Relaxed structures: Nb3AsP2

Biaxial strain was applied to Nb3AsP2 in the (001) plane. Positive strain is tensile. Indices refer to the conventional cell of the ordered crystal (Cm). On the tetragonal axes of the simpler crystal in which P and As aren't told apart, (001) is of the type {101}. The atoms and the rest of the lattice relaxed, so that the only stress is the imposed one.

Nb3AsP2 (Cm), +1.5% biaxial strain in the (001) plane, relaxed in PBEsol (VASP):
{"group": "Cm", "cell": {"a": 12.044, "b": 3.406, "c": 9.976, "beta": 106.61}, "sites": [["As", "2a", 0.0827, 0, 0.3594], ["As", "2a", 0.3321, 0.5, 0.4456], ["Nb", "2a", 0.0025, 0.5, 0.5066], ["Nb", "2a", 0.2501, 0, 0.9169], ["Nb", "2a", 0.2502, 0, 0.5931], ["Nb", "2a", 0.2508, 0, 0.2413], ["Nb", "2a", 0.4976, 0, 0.1577], ["Nb", "2a", 0.4989, 0, 0.8326], ["P", "2a", 0.0818, 0, 0.0244], ["P", "2a", 0.0822, 0, 0.6975], ["P", "2a", 0.3333, 0.5, 0.1082], ["P", "2a", 0.3335, 0.5, 0.7819]]}

Nb3AsP2 (Cm), +3% biaxial strain in the (001) plane, relaxed in PBEsol (VASP):
{"group": "Cm", "cell": {"a": 12.222, "b": 3.457, "c": 9.871, "beta": 106.8}, "sites": [["As", "2a", 0.0827, 0, 0.359], ["As", "2a", 0.3331, 0.5, 0.4469], ["Nb", "2a", 0.0017, 0.5, 0.5051], ["Nb", "2a", 0.2504, 0, 0.9174], ["Nb", "2a", 0.2505, 0, 0.5935], ["Nb", "2a", 0.2511, 0, 0.2421], ["Nb", "2a", 0.4967, 0, 0.1567], ["Nb", "2a", 0.4981, 0, 0.8314], ["P", "2a", 0.0817, 0, 0.0242], ["P", "2a", 0.0822, 0, 0.6969], ["P", "2a", 0.3337, 0.5, 0.1094], ["P", "2a", 0.3341, 0.5, 0.7827]]}

Nb3AsP2 (Cm), +4.5% biaxial strain in the (001) plane, relaxed in PBEsol (VASP):
{"group": "Cm", "cell": {"a": 12.4, "b": 3.507, "c": 9.773, "beta": 107.0}, "sites": [["As", "2a", 0.0827, 0, 0.3585], ["As", "2a", 0.3341, 0.5, 0.448], ["Nb", "2a", 0.001, 0.5, 0.5038], ["Nb", "2a", 0.2506, 0, 0.918], ["Nb", "2a", 0.2509, 0, 0.5936], ["Nb", "2a", 0.2515, 0, 0.243], ["Nb", "2a", 0.4956, 0, 0.1559], ["Nb", "2a", 0.4974, 0, 0.8304], ["P", "2a", 0.0815, 0, 0.024], ["P", "2a", 0.0822, 0, 0.6964], ["P", "2a", 0.3339, 0.5, 0.1104], ["P", "2a", 0.3344, 0.5, 0.7833]]}

Nb3AsP2 (Cm), +4.5% biaxial strain in the (001) plane, other dimensions held, relaxed in PBEsol (VASP):
{"group": "Cm", "cell": {"a": 12.4, "b": 3.507, "c": 10.128, "beta": 107.08}, "sites": [["As", "2a", 0.0828, 0, 0.3591], ["As", "2a", 0.3329, 0.5, 0.4468], ["Nb", "2a", 0.0022, 0.5, 0.5057], ["Nb", "2a", 0.2503, 0, 0.9175], ["Nb", "2a", 0.2504, 0, 0.5941], ["Nb", "2a", 0.2509, 0, 0.2413], ["Nb", "2a", 0.4969, 0, 0.1564], ["Nb", "2a", 0.4984, 0, 0.8316], ["P", "2a", 0.0817, 0, 0.0242], ["P", "2a", 0.0823, 0, 0.6973], ["P", "2a", 0.3333, 0.5, 0.1089], ["P", "2a", 0.3336, 0.5, 0.7824]]}
